Crystal record: Pb2SnCd2Te5 (R3m)

Pb2SnCd2Te5 was built from Pb2SnHg2S5 (R3m; itself made from PbS by substitution) by replacing Hg by Cd, then replacing S by Te.

PBEsol: plane-wave DFT (Quantum ESPRESSO), gave the structure
B3LYP: hybrid DFT (VASP), at the PBEsol geometry
PET-MAD-S 1.6: machine-learned potential, relaxed for itself
TPSS: meta-GGA DFT (VASP), relaxed for itself

Computing times, on virtual CPUs of a shared server
Method | k-points | One run
PBEsol (Quantum ESPRESSO) | 6×6×6 | 12 min on 8 CPUs
TPSS (VASP) | 6×6×6 | not given
B3LYP (VASP) | 4×4×4 | not given
PET-MAD-S 1.6 | n/a | under 1 s on 1 CPU
One run is the wall time to compute the 10-atom cell from scratch, at fixed geometry with those k-points, plus any analysis of its bands, orbitals and charges, which differs between methods.

Spin-orbit coupling is left out of the properties listed below, though the crystal holds Pb and Te.

Trigonal, R3m (No. 160, hexagonal axes), with a = 4.413 Å, c = 53.511 Å
Te 3a (0, 0, 0.2973), 3a (0, 0, 0.9034), 3a (0, 0, 0.4977), 3a (0, 0, 0.1038), 3a (0, 0, 0.6983)
Sn 3a (0, 0, 0.9981)
Cd 3a (0, 0, 0.5998), 3a (0, 0, 0.8006)
Pb 3a (0, 0, 0.2003), 3a (0, 0, 0.4006)

Cd has 6 Te at 3.01 to 3.03 Å; Sn has 6 Te at 3.12 to 3.14 Å.

Property | PBEsol | B3LYP | PET-MAD-S 1.6 | TPSS
Band gap (eV) | 0.00 | 0.39 | n/a | 0.00
Formation energy (eV/atom) | −0.305 | n/a | −0.431 | −0.336
Volume per atom (Å³) | 30.09 | n/a | 31.66 | 31.67
Bulk modulus (GPa) | n/a | n/a | 42 | n/a

It has no band gap in PBEsol.

At 0 K, PET-MAD-S 1.6 finds no imaginary vibration in a supercell of 40 atoms.